Relaxed structures: Pd3Bi3Sb

In Pd3Bi3Sb, one Bi atom in 12 was replaced by As, Au or Pb. All runs used one cell of 28 atoms, in which the atoms and the lattice relaxed.

Pd3Bi3Sb (R-3), relaxed in PBEsol:
{"group": "R-3", "cell": {"a": 8.205, "c": 16.781}, "sites": [["Bi", "18f", 0.0143, 0.7485, 0.6006], ["Pd", "18f", 0.009, 0.6077, 0.4335], ["Sb", "6c", 0, 0, 0.1629]]}

As substituting for Bi in Pd3Bi3Sb (R-3), 1 in 12, relaxed in PBEsol:
28
Lattice="-3.8991 -7.0562 -0.0219 4.2282 -7.2452 -0.0666 -0.1726 4.8376 11.0875" pbc="T T T"
Bi 1.246 -11.474 0.892
Bi -1.809 -9.419 1.036
Bi 1.195 -7.876 1.15
Pd 2.501 -5.271 1.546
Pd -0.739 -2.415 1.498
Pd -1.493 -6.589 1.556
Sb -0.066 0.001 2.645
Sb 0.103 -4.718 2.73
Pd 1.76 -6.771 3.771
Pd -2.466 -5.152 3.796
Pd 0.927 -2.283 3.785
Bi -1.887 -2.452 4.384
Bi -0.885 -7.457 4.45
Bi 2.925 -4.248 4.496
Bi 2.196 -7.146 6.5
Bi -2.848 -5.358 6.59
Bi 1.04 -2.079 6.614
Pd -1.691 -2.757 7.194
Pd -0.672 -7.116 7.27
Pd 2.582 -4.456 7.405
Sb 0.181 -9.401 8.31
Sb -0.103 -4.639 8.328
Pd 1.394 -6.669 9.176
Pd -2.617 -4.272 9.397
Pd 1.696 -2.983 9.564
Bi -1.101 -1.6 9.914
Bi 1.911 -0.103 9.9
As -1.088 2.21 10.09

Au substituting for Bi in Pd3Bi3Sb (R-3), 1 in 12, relaxed in PBEsol:
28
Lattice="-4.0624 -7.1136 -0.2456 4.068 -7.1162 0.0311 0.3807 4.9134 11.0137" pbc="T T T"
Bi -1.529 -9.399 0.852
Bi 1.457 -7.756 0.911
Bi 1.413 -11.209 1.031
Pd -0.285 -2.295 1.162
Pd 2.76 -5.252 1.325
Pd -1.196 -6.632 1.603
Sb 0.367 -4.626 2.597
Sb 0.272 0.052 2.582
Pd 1.192 -2.218 3.636
Pd 1.911 -6.644 3.696
Pd -2.262 -5.134 3.686
Bi -0.709 -7.471 4.343
Bi -1.63 -2.383 4.277
Bi 3.136 -4.177 4.433
Bi -2.765 -5.156 6.47
Bi 1.103 -1.885 6.451
Bi 1.991 -6.937 6.581
Pd -1.549 -2.677 7.103
Pd -0.835 -7.126 7.167
Pd 2.659 -4.216 7.208
Sb 0.075 -9.386 8.267
Sb 0.074 -4.659 8.27
Pd 1.583 -2.604 9.197
Pd -2.465 -4.068 9.428
Pd 0.734 -6.953 9.533
Au -0.882 1.762 9.639
Bi -1.054 -1.567 9.827
Bi 1.843 0.186 9.915

Pb substituting for Bi in Pd3Bi3Sb (R-3), 1 in 12, relaxed in PBEsol:
28
Lattice="-4.0863 -7.127 -0.0105 4.0866 -7.1271 -0.0038 0.0092 4.7628 11.1884" pbc="T T T"
Bi 0.986 -11.383 1.092
Bi -2.088 -9.397 1.102
Bi 1.156 -7.711 1.077
Pd -1.544 -6.636 1.678
Pd 2.419 -5.173 1.671
Pd -0.842 -2.426 1.686
Sb 0.007 -0.002 2.714
Sb 0.01 -4.734 2.854
Pd 1.678 -6.717 3.892
Pd -2.525 -5.225 3.898
Pd 0.87 -2.302 3.902
Bi -0.971 -7.594 4.482
Bi 2.944 -4.189 4.494
Bi -1.966 -2.477 4.489
Bi 1.97 -7.024 6.691
Bi -2.924 -5.317 6.697
Bi 0.982 -1.897 6.688
Pd -0.858 -7.205 7.275
Pd 2.534 -4.277 7.289
Pd -1.665 -2.786 7.278
Sb 0.011 -4.75 8.324
Sb -0.006 -9.499 8.461
Pd 0.827 -7.058 9.498
Pd -2.399 -4.303 9.516
Pd 1.541 -2.814 9.472
Bi -1.152 -1.768 10.073
Bi 2.096 -0.076 10.081
Pb -0.958 1.86 10.066
